YZnPTe (R-3m)

This crystal was derived from YZnPS (R-3m) by replacing S by Te.

How was it computed?
Structure relaxed by HSE06+D3 in the program VASP. Relaxed separately: r2SCAN+D3(BJ) (VASP) and rev-vdW-DF2 (VASP).

Computing times, on virtual CPUs of a shared Intel Xeon server
Method | k-points | One run
HSE06+D3 (VASP) | 4×4×4 | 18 min on 16 CPUs
rev-vdW-DF2 (VASP) | 11×11×11 | 2.9 min on 8 CPUs
r2SCAN+D3(BJ) (VASP) | 11×11×11 | 3.1 min on 12 CPUs
TASK (VASP) | 11×11×11 | 5.5 min on 6 CPUs
One run is the wall time to compute the 8-atom cell from scratch, at fixed geometry with those k-points, plus any analysis of its bands, orbitals and charges, which differs between methods. Semilocal runs correct the energies, forces and stresses of HSE06+D3 (VASP) for a coarse k-mesh, and a single run's time leaves them out.

Spin-orbit coupling is left out of the properties listed below, though the crystal holds Te. The formation energy's elemental references include orthorhombic P. HSE06+D3 (VASP): In tests on layered crystals, this functional mostly had a layer's own lattice within 1%, but put the layers 2 to 3% too far apart. The HSE06+D3 k-mesh is coarse, which can put its gap about 0.05 eV off. The density of states is a broadened average over interpolated bands, and can be 20% or more from the value at the Fermi level itself.

Where are the atoms?
data_YZnPTe
_symmetry_space_group_name_H-M 'R-3m'
_symmetry_Int_Tables_number 166
_cell_length_a 4.11
_cell_length_b 4.11
_cell_length_c 41.402
_cell_angle_alpha 90
_cell_angle_beta 90
_cell_angle_gamma 120
loop_
_atom_site_label
_atom_site_fract_x
_atom_site_fract_y
_atom_site_fract_z
P1 0 0 0.3717
Te1 0 0 0.2093
Zn1 0 0 0.3115
Y1 0 0 0.0826

What does the calculation predict?
Property | Method and value
Band gap (eV) | HSE06+D3 gives 0.68, r2SCAN+D3(BJ) gives 0.19, rev-vdW-DF2 gives 0.00
Formation energy (eV/atom) | r2SCAN+D3(BJ) gives −1.042, rev-vdW-DF2 gives −0.886
Volume per atom (Å³) | HSE06+D3 gives 25.24, r2SCAN+D3(BJ) gives 24.97, rev-vdW-DF2 gives 24.98
Density of states at E_F (states/eV per atom) | rev-vdW-DF2 gives 0.09